PbNiCl4 (C2/m)

The starting structure is that of NiI2 (R-3m), with I replaced by Cl and half of the Ni replaced by Pb in one ordered arrangement.

rev-vdW-DF2: plane-wave DFT (VASP), gave the structure

Computing times, on virtual CPUs of a shared server
Method | k-points | One run
rev-vdW-DF2 (VASP) | 7×7×4 | 2.2 min on 6 CPUs
One run is the wall time to compute the 6-atom cell from scratch, at fixed geometry with those k-points, plus any analysis of its bands, orbitals and charges, which differs between methods.

A machine-learned potential finds that this structure, once disturbed, distorts and gains at least 20 meV per atom. Spin-orbit coupling is left out of the properties listed below, though the crystal holds Pb. The spins were started parallel, and another order may lie lower.

Property | rev-vdW-DF2
Band gap (eV) | 0.97
Formation energy (eV/atom) | −0.942
Spin moment per atom (μB) | 0.33
Volume per atom (Å³) | 24.05
Highest TO phonon at Γ (cm⁻¹) | 238

In rev-vdW-DF2 the valence edge is mainly Ni d and Cl p; the conduction edge is mainly Ni d. Local-orbital PBE in the program CP2K disagrees on the band gap, giving 1.24 eV.

At 0 K, rev-vdW-DF2 finds no imaginary vibration at the zone centre.

Monoclinic, C2/m (No. 12), with a = 11.337 Å, b = 3.737 Å, c = 7.040 Å, β = 104.6°
Cl 4i (0.3646, 0, 0.176), 4i (0.1175, 0, 0.416)
Ni 2d (0, 1/2, 1/2)
Pb 2a (0, 0, 0)

Ni has 6 Cl at 2.40 to 2.45 Å; Pb has 6 Cl at 2.89 Å.